Crystal record: La2RuAlO6 (C2/m)

La2RuAlO6 was built from La2FeAlO6 (C2/m; itself made from LaAlO3 by substitution) by replacing Fe by Ru.

We optimised the atoms and lattice with plane-wave PBE in GPAW, keeping the symmetry. We then ran r2SCAN (VASP) on the result. For comparison we relaxed it with the machine-learned potential MACE-MPA-0.

Computing times, on virtual CPUs of a shared server
Method | k-points | One run
PBE (GPAW) | 8×8×8 | 7.7 min on 8 CPUs
r2SCAN (VASP) | 8×8×8 | not given
MACE-MPA-0 | n/a | under 1 s on 1 CPU
One run is the wall time to compute the 10-atom cell from scratch, at fixed geometry with those k-points, plus any analysis of its bands, orbitals and charges, which differs between methods.

The density of states is a broadened average over interpolated bands, and can be 20% or more from the value at the Fermi level itself. PBE often misses the gap of magnetic compounds like this one. The spins were started parallel, and another order may lie lower.

Property | Method and value
Formation energy (eV/atom) | PBE gives −2.644
Spin moment per atom (μB) | PBE gives 0.10, r2SCAN gives 0.10
Volume per atom (Å³) | PBE gives 11.95, MACE-MPA-0 gives 11.99
Density of states at E_F (states/eV per atom) | PBE gives 0.46, r2SCAN gives 0.18

It has no band gap in PBE, and the states at the Fermi level are mainly Ru d.

At 0 K, MACE-MPA-0 finds almost no stiffness against one strain.

The crystal is monoclinic (C2/m). Its primitive cell in extended XYZ format, in Å:
10
Lattice="2.7319 1.5496 -4.5276 -2.7319 1.5496 -4.5276 0 3.275 4.5464" pbc="T T T"
O -1.399 2.682 -3.537
O 1.399 2.682 -3.537
O 1.399 3.692 -0.972
O -1.399 3.692 -0.972
O 0 2.954 -6.053
O 0 3.421 1.544
Al 0 1.638 2.273
Ru 0 1.55 -4.528
La 0 4.762 -3.409
La 0 1.612 -1.1